Al2Nb2C3 (C2/m)

Al2Nb2C3 was derived from Ta2Nb2C3 (C2/m) by replacing Ta by Al.

How was it computed?
We optimised the atoms and lattice with plane-wave r2SCAN in VASP, keeping the symmetry. We then ran RPA@r2SCAN (VASP) on the result. For comparison we relaxed it with PBEsol (VASP) and the machine-learned potential PET-MAD-S 1.6.

Computing times, on virtual CPUs of a shared Intel Xeon server
Method | k-points | One run
r2SCAN (VASP) | 12×12×7 | not given
PBEsol (VASP) | 12×12×7 | not given
RPA@r2SCAN (VASP) | n/a | not given
PET-MAD-S 1.6 | n/a | under 1 s on 1 CPU
PBEsol+DMFT (w2dynamics) | 12×12×6 | 11 min on 8 CPUs
One run is the wall time to compute the 7-atom cell from scratch, at fixed geometry with those k-points, plus any analysis of its bands, orbitals and charges, which differs between methods. The RPA's time for a cell covers about twenty starts of its program, on the primitive cell and several k-meshes, which count as one run. DMFT's k-points and times are for primitive cells, which can have fewer atoms, and one run covers its bands and all the iterations of its loop.

The formation energy's elemental references include diamond-cubic C. The RPA's numerical error is about 5 meV per atom in a crystal with a clear gap and 15 in one without, or at times three times that, so it doesn't resolve smaller differences. The density of states is a broadened average over interpolated bands, and can be 20% or more from the value at the Fermi level itself.

What does the calculation predict?
Method | Formation energy (eV/atom) | Volume per atom (Å³) | Bulk modulus (GPa) | Density of states at E_F (states/eV per atom)
r2SCAN | −0.117 | 11.67 | n/a | 0.32
PBEsol | −0.042 | 11.53 | n/a | 0.34
RPA@r2SCAN | −0.071 | n/a | n/a | n/a
PET-MAD-S 1.6 | −0.138 | 11.77 | 191 | n/a

It has no band gap in r2SCAN, and the states at the Fermi level are mainly Nb d and C p. Dynamical mean-field theory (PBEsol+DMFT in w2dynamics; U = 3 eV and J = 0.48 eV on Nb d) describes the paramagnet at 600 K. Such results depend on U and J. The paramagnet is a Fermi liquid. It has a mass enhancement of 1.1 and no large unscreened d moment.

What is known of its stability?
At 0 K, PET-MAD-S 1.6 finds no imaginary vibration in a supercell of 56 atoms.

Where are the atoms?
The crystal is monoclinic, C2/m (No. 12), with a = 9.930 Å, b = 3.119 Å, c = 5.320 Å, β = 97.5°. Its sites are C 2a (0, 0, 0), 4i (0.748, 0, 0.247); Nb 4i (0.129, 0, 0.364); Al 4i (0.373, 0, 0.112).